Relaxed structures: In2Ga3AlN6

Biaxial strain was applied to In2Ga3AlN6 in the (001) plane. Positive strain is tensile. Indices refer to the conventional cell of the ordered crystal (Pm). On the hexagonal axes of the simpler crystal in which Al and Ga aren't told apart, (001) is of the type {0001}. The atoms and the rest of the lattice relaxed, so that the only stress is the imposed one.

In2Ga3AlN6 (Pm), -1.5% biaxial strain in the (001) plane, relaxed in PBE (Quantum ESPRESSO):
{"group": "Pm", "cell": {"a": 5.647, "b": 3.261, "c": 8.25, "beta": 90.03}, "sites": [["Al", "1b", 0.8339, 0.5, 0.6739], ["Ga", "1a", 0.333, 0, 0.6737], ["Ga", "1a", 0.9987, 0, 0.9859], ["Ga", "1b", 0.501, 0.5, 0.9884], ["In", "1a", 0.6688, 0, 0.3327], ["In", "1b", 0.1646, 0.5, 0.329], ["N", "1a", 0.3327, 0, 0.4395], ["N", "1a", 0.667, 0, 0.0681], ["N", "1a", 0.9917, 0, 0.7473], ["N", "1b", 0.1661, 0.5, 0.0643], ["N", "1b", 0.5081, 0.5, 0.7501], ["N", "1b", 0.8342, 0.5, 0.4472]]}

In2Ga3AlN6 (Pm), -0.75% biaxial strain in the (001) plane, relaxed in PBE (Quantum ESPRESSO):
{"group": "Pm", "cell": {"a": 5.69, "b": 3.286, "c": 8.221, "beta": 90.03}, "sites": [["Al", "1b", 0.8338, 0.5, 0.6741], ["Ga", "1a", 0.3331, 0, 0.6741], ["Ga", "1a", 0.9987, 0, 0.9865], ["Ga", "1b", 0.501, 0.5, 0.9889], ["In", "1a", 0.6688, 0, 0.3335], ["In", "1b", 0.1647, 0.5, 0.3299], ["N", "1a", 0.3328, 0, 0.4387], ["N", "1a", 0.667, 0, 0.0677], ["N", "1a", 0.9916, 0, 0.7468], ["N", "1b", 0.1661, 0.5, 0.0639], ["N", "1b", 0.5082, 0.5, 0.7495], ["N", "1b", 0.8342, 0.5, 0.4463]]}

In2Ga3AlN6 (Pm), +0.75% biaxial strain in the (001) plane, relaxed in PBE (Quantum ESPRESSO):
{"group": "Pm", "cell": {"a": 5.776, "b": 3.336, "c": 8.163, "beta": 90.03}, "sites": [["Al", "1b", 0.8338, 0.5, 0.6745], ["Ga", "1a", 0.3332, 0, 0.6746], ["Ga", "1a", 0.9987, 0, 0.9875], ["Ga", "1b", 0.501, 0.5, 0.9898], ["In", "1a", 0.6687, 0, 0.3353], ["In", "1b", 0.1648, 0.5, 0.3318], ["N", "1a", 0.3328, 0, 0.4372], ["N", "1a", 0.667, 0, 0.0671], ["N", "1a", 0.9913, 0, 0.7458], ["N", "1b", 0.1662, 0.5, 0.0633], ["N", "1b", 0.5084, 0.5, 0.7485], ["N", "1b", 0.8341, 0.5, 0.4446]]}

In2Ga3AlN6 (Pm), +1.5% biaxial strain in the (001) plane, relaxed in PBE (Quantum ESPRESSO):
{"group": "Pm", "cell": {"a": 5.819, "b": 3.361, "c": 8.135, "beta": 90.03}, "sites": [["Al", "1b", 0.8337, 0.5, 0.6746], ["Ga", "1a", 0.3333, 0, 0.6748], ["Ga", "1a", 0.9987, 0, 0.9879], ["Ga", "1b", 0.501, 0.5, 0.9903], ["In", "1a", 0.6686, 0, 0.3361], ["In", "1b", 0.1648, 0.5, 0.3327], ["N", "1a", 0.3329, 0, 0.4365], ["N", "1a", 0.6669, 0, 0.0668], ["N", "1a", 0.9912, 0, 0.7454], ["N", "1b", 0.1662, 0.5, 0.0631], ["N", "1b", 0.5085, 0.5, 0.748], ["N", "1b", 0.8341, 0.5, 0.4438]]}

In2Ga3AlN6 (Pm), +1.5% biaxial strain in the (001) plane, other dimensions held, relaxed in PBE (Quantum ESPRESSO):
{"group": "Pm", "cell": {"a": 5.819, "b": 3.361, "c": 8.194, "beta": 90.03}, "sites": [["Al", "1b", 0.8337, 0.5, 0.6743], ["Ga", "1a", 0.3334, 0, 0.6744], ["Ga", "1a", 0.9987, 0, 0.9876], ["Ga", "1b", 0.501, 0.5, 0.9899], ["In", "1a", 0.6686, 0, 0.3358], ["In", "1b", 0.1648, 0.5, 0.3324], ["N", "1a", 0.3329, 0, 0.4368], ["N", "1a", 0.667, 0, 0.0671], ["N", "1a", 0.9912, 0, 0.7457], ["N", "1b", 0.1662, 0.5, 0.0635], ["N", "1b", 0.5085, 0.5, 0.7484], ["N", "1b", 0.8341, 0.5, 0.4442]]}
